Relaxed structures: ZnSnAs2

In ZnSnAs2, every Sn atom was replaced by Si or Ge. Each began in the structure of ZnSnAs2, and the atoms and the lattice relaxed within its symmetry.

ZnSnAs2 (R3m), relaxed in MS-PBEl (VASP):
{"group": "R3m", "cell": {"a": 4.172, "c": 20.456}, "sites": [["As", "3a", 0, 0, 0.1272], ["As", "3a", 0, 0, 0.6451], ["Sn", "3a", 0, 0, 0.5184], ["Zn", "3a", 0, 0, 0.0004]]}

ZnSnAs2 (R3m), relaxed in vdW-DF-cx (SIESTA):
{"group": "R3m", "cell": {"a": 4.184, "c": 20.338}, "sites": [["As", "3a", 0, 0, 0.1263], ["As", "3a", 0, 0, 0.6469], ["Sn", "3a", 0, 0, 0.5186], ["Zn", "3a", 0, 0, 0.9992]]}

ZnSiAs2 (R3m), relaxed in PBEsol (our DFT code):
{"group": "R3m", "cell": {"a": 3.947, "c": 19.182}, "sites": [["As", "3a", 0, 0, 0.3627], ["As", "3a", 0, 0, 0.8667], ["Si", "3a", 0, 0, 0.4824], ["Zn", "3a", 0, 0, 0.9973]]}

ZnSiAs2 (R3m), relaxed in PBEsol+D3(BJ) (GPAW):
{"group": "R3m", "cell": {"a": 3.912, "c": 18.997}, "sites": [["As", "3a", 0, 0, 0.3624], ["As", "3a", 0, 0, 0.867], ["Si", "3a", 0, 0, 0.4827], ["Zn", "3a", 0, 0, 0.9969]]}

ZnSiAs2 (R3m), relaxed in MS-PBEl (VASP):
{"group": "R3m", "cell": {"a": 3.97, "c": 19.379}, "sites": [["As", "3a", 0, 0, 0.134], ["As", "3a", 0, 0, 0.637], ["Si", "3a", 0, 0, 0.5181], ["Zn", "3a", 0, 0, 0.0019]]}

ZnSiAs2 (R3m), relaxed in HSE06 (our DFT code):
{"group": "R3m", "cell": {"a": 3.967, "c": 19.374}, "sites": [["As", "3a", 0, 0, 0.3639], ["As", "3a", 0, 0, 0.8655], ["Si", "3a", 0, 0, 0.4816], ["Zn", "3a", 0, 0, 0.998]]}

ZnSiAs2 (R3m), relaxed in vdW-DF-cx (SIESTA):
{"group": "R3m", "cell": {"a": 3.995, "c": 19.317}, "sites": [["As", "3a", 0, 0, 0.3621], ["As", "3a", 0, 0, 0.8667], ["Si", "3a", 0, 0, 0.4821], ["Zn", "3a", 0, 0, 0.9981]]}

ZnGeAs2 (R3m), relaxed in PBEsol+D3(BJ) (GPAW):
{"group": "R3m", "cell": {"a": 3.975, "c": 19.212}, "sites": [["As", "3a", 0, 0, 0.1307], ["As", "3a", 0, 0, 0.641], ["Ge", "3a", 0, 0, 0.5172], ["Zn", "3a", 0, 0, 0.002]]}

ZnGeAs2 (R3m), relaxed in MS-PBEl (VASP):
{"group": "R3m", "cell": {"a": 4.043, "c": 19.626}, "sites": [["As", "3a", 0, 0, 0.1316], ["As", "3a", 0, 0, 0.6398], ["Ge", "3a", 0, 0, 0.5175], ["Zn", "3a", 0, 0, 0.0021]]}

ZnGeAs2 (R3m), relaxed in HSE06 (our DFT code):
{"group": "R3m", "cell": {"a": 4.033, "c": 19.617}, "sites": [["As", "3a", 0, 0, 0.1325], ["As", "3a", 0, 0, 0.6392], ["Ge", "3a", 0, 0, 0.5181], ["Zn", "3a", 0, 0, 0.0012]]}

ZnGeAs2 (R3m), relaxed in vdW-DF-cx (SIESTA):
{"group": "R3m", "cell": {"a": 4.066, "c": 19.585}, "sites": [["As", "3a", 0, 0, 0.3586], ["As", "3a", 0, 0, 0.8691], ["Ge", "3a", 0, 0, 0.4825], ["Zn", "3a", 0, 0, 0.9987]]}

ZnGeAs2 (R3m), held on the lattice of ZnSnAs2, relaxed in PBEsol (our DFT code):
{"group": "R3m", "cell": {"a": 4.139, "c": 20.178}, "sites": [["As", "3a", 0, 0, 0.3604], ["As", "3a", 0, 0, 0.8676], ["Ge", "3a", 0, 0, 0.482], ["Zn", "3a", 0, 0, 0.999]]}

ZnGeAs2 (R3m), held on the lattice of ZnSnAs2, relaxed in PBEsol+D3(BJ) (GPAW):
{"group": "R3m", "cell": {"a": 4.096, "c": 19.91}, "sites": [["As", "3a", 0, 0, 0.36], ["As", "3a", 0, 0, 0.8683], ["Ge", "3a", 0, 0, 0.4824], ["Zn", "3a", 0, 0, 0.9984]]}

ZnGeAs2 (R3m), held on the lattice of ZnSnAs2, relaxed in r2SCAN (our DFT code):
{"group": "R3m", "cell": {"a": 4.153, "c": 20.332}, "sites": [["As", "3a", 0, 0, 0.3613], ["As", "3a", 0, 0, 0.8664], ["Ge", "3a", 0, 0, 0.4812], ["Zn", "3a", 0, 0, 0.0001]]}

ZnGeAs2 (R3m), held on the lattice of ZnSnAs2, relaxed in MS-PBEl (VASP):
{"group": "R3m", "cell": {"a": 4.172, "c": 20.453}, "sites": [["As", "3a", 0, 0, 0.1335], ["As", "3a", 0, 0, 0.6386], ["Ge", "3a", 0, 0, 0.5186], ["Zn", "3a", 0, 0, 0.0002]]}

ZnGeAs2 (R3m), held on the lattice of ZnSnAs2, relaxed in HSE06 (our DFT code):
{"group": "R3m", "cell": {"a": 4.165, "c": 20.411}, "sites": [["As", "3a", 0, 0, 0.1347], ["As", "3a", 0, 0, 0.6383], ["Ge", "3a", 0, 0, 0.5193], ["Zn", "3a", 0, 0, 0.9987]]}

ZnGeAs2 (R3m), held on the lattice of ZnSnAs2, relaxed in vdW-DF-cx (SIESTA):
{"group": "R3m", "cell": {"a": 4.184, "c": 20.337}, "sites": [["As", "3a", 0, 0, 0.3596], ["As", "3a", 0, 0, 0.8681], ["Ge", "3a", 0, 0, 0.482], ["Zn", "3a", 0, 0, 0.9992]]}
